Relaxed structures from a DFT study of interstitial Ru in ZnSe (F-43m)

They can include metastable forms and reference structures, such as a clean host or a free molecule. Learned potentials proposed many of the starting structures, and made any amorphous part.

A periodic cell (RuSe27Zn27, charge +4), relaxed in DD-RSH-CAM:
55
Lattice="-8.4998 0 8.4998 0 8.4998 8.4998 -8.4998 8.4998 0" pbc="T T T"
Zn -0.185 0.186 0.149
Zn -2.627 2.615 0.208
Zn -5.648 5.656 0.253
Zn -2.689 0.185 2.656
Zn -0.18 2.706 2.661
Zn -5.655 2.871 2.887
Zn -2.883 5.649 2.887
Zn -8.451 5.652 2.886
Zn -5.667 8.451 2.886
Se -4.238 4.227 4.289
Se -7.062 7.051 4.277
Se -9.899 9.904 4.306
Zn -5.647 0.324 5.693
Zn -2.841 2.848 5.689
Zn -8.449 2.871 5.679
Zn -5.658 5.645 5.68
Zn -11.082 5.656 5.689
Zn -0.304 5.665 5.691
Zn -2.885 8.437 5.672
Zn -8.45 8.451 5.675
Zn -5.657 11.085 5.681
Se -7.05 4.226 7.098
Se -4.241 7.035 7.095
Se -9.869 7.102 7.13
Se -7.1 9.868 7.123
Se -9.912 12.686 7.148
Se -12.677 9.919 7.163
Zn -5.652 2.847 8.497
Zn -8.449 5.648 8.456
Zn -2.849 5.645 8.489
Zn -5.66 8.437 8.453
Zn -8.466 11.296 8.541
Zn -11.286 8.474 8.552
Se -9.943 4.315 9.894
Se -7.121 7.105 9.898
Se -15.537 9.905 9.938
Se -9.907 9.917 9.929
Se -4.325 9.922 9.893
Se -12.691 12.686 9.924
Se -9.907 15.522 9.931
Se -12.71 7.103 9.968
Se -7.094 12.707 9.963
Zn -5.649 5.661 11.035
Zn -8.519 8.515 11.316
Zn -11.297 11.296 11.369
Se -9.938 7.105 12.712
Se -12.717 9.869 12.734
Se -7.115 9.926 12.719
Se -9.875 12.706 12.741
Se -15.535 12.707 12.804
Se -12.691 15.546 12.792
Ru -14.457 14.475 13.88
Se -13.094 13.085 15.241
Se -9.944 9.921 15.508
Se -15.547 15.546 15.644
